Crystal record: Sc2Hf3ZrAl6 (Imm2)

Sc2Hf3ZrAl6 was modelled from ScZr2Al3 (Imma) by replacing 75% of the Zr by Hf in an ordered pattern.

Method
Structure relaxed by r2SCAN in our DFT code. Also run on that structure: the hybrid HSE06 (our DFT code). Relaxed separately: PBEsol (our DFT code) and the machine-learned potential PET-OMAD-S.

Computing times, on virtual CPUs of a shared AMD EPYC server
Method | k-points | One run
r2SCAN (our DFT code) | 9×9×9 | 2.7 min on 2 CPUs
r2SCAN (VASP) | 9×9×9 | not given
PBEsol (our DFT code) | 9×9×9 | 3.6 min on 1 CPU
HSE06 (our DFT code) | 9×9×9 | 1.7 min on 16 CPUs
PET-OMAD-S | n/a | under 1 s on 1 CPU
One run is the wall time to compute the 12-atom cell from scratch, at fixed geometry with those k-points, plus any analysis of its bands, orbitals and charges, which differs between methods.

HSE06 tends to make a metal's bands too wide and its moments too large, so a GGA is often nearer to measurement. The density of states is a broadened average over interpolated bands, and can be 20% or more from the value at the Fermi level itself.

Properties
Method | Formation energy (eV/atom) | Volume per atom (Å³) | Bulk modulus (GPa) | Density of states within 0.4 eV of E_F (states/eV per atom)
r2SCAN | −0.428 | 18.90 | n/a | 0.70
HSE06 | n/a | n/a | n/a | 0.58
PBEsol | −0.403 | 18.52 | n/a | 0.76
PET-OMAD-S | −0.410 | 18.58 | 95 | n/a

It has no band gap in r2SCAN, and the states at the Fermi level are mainly Hf d and Sc d. It has none in HSE06 either.

Stability
At 0 K, PET-OMAD-S finds no imaginary vibration in a supercell of 24 atoms.

Structure
The crystal is orthorhombic (Imm2). Its primitive cell in extended XYZ format, in Å:
12
Lattice="4.2649 0 0 -2.1324 4.1554 6.3977 2.1324 -4.1554 6.3977" pbc="T T T"
Al 2.132 -0.005 6.406
Al 0 0.005 0.009
Al 2.132 0.017 2.101
Al 2.132 -0.011 10.686
Al 4.265 -0.017 8.499
Al 0 0.011 4.288
Sc 2.132 2.078 8.529
Sc 2.132 -2.078 4.264
Hf 4.265 -2.078 6.416
Hf 0 2.078 6.392
Hf 2.132 -2.078 8.53
Zr 2.132 2.078 4.254